Relaxed structures: PrRuSi2

Films of PrRuSi2 with (010) faces were cut to different thicknesses. Each has the bulk's composition, and bare surfaces. The in-plane lattice was held at the bulk's, and all atoms relaxed.

PrRuSi2 (P21/m), spin-polarized, relaxed in PBEsol:
{"group": "P2_1/m", "cell": {"a": 4.424, "b": 4.062, "c": 8.162, "beta": 103.21}, "sites": [["Pr", "2e", 0.0946, 0.75, 0.1993], ["Ru", "2e", 0.3887, 0.75, 0.6126], ["Si", "2e", 0.1657, 0.25, 0.4955], ["Si", "2e", 0.4579, 0.75, 0.9098]]}

The (010) surface of PrRuSi2 (P21/m), 4.1 Å film, spin-polarized, relaxed in PBEsol:
8
Lattice="8.1615 0 0 -1.0114 4.3072 0 0 0 15.0309" pbc="T T F"
Si 3.455 0.992 6.114
Pr 5.46 3.794 6.445
Si 0.267 2.452 6.744
Ru 2.528 3.047 6.902
Ru 4.622 1.261 8.129
Si 6.884 1.855 8.287
Pr 1.69 0.514 8.586
Si 3.695 3.315 8.917
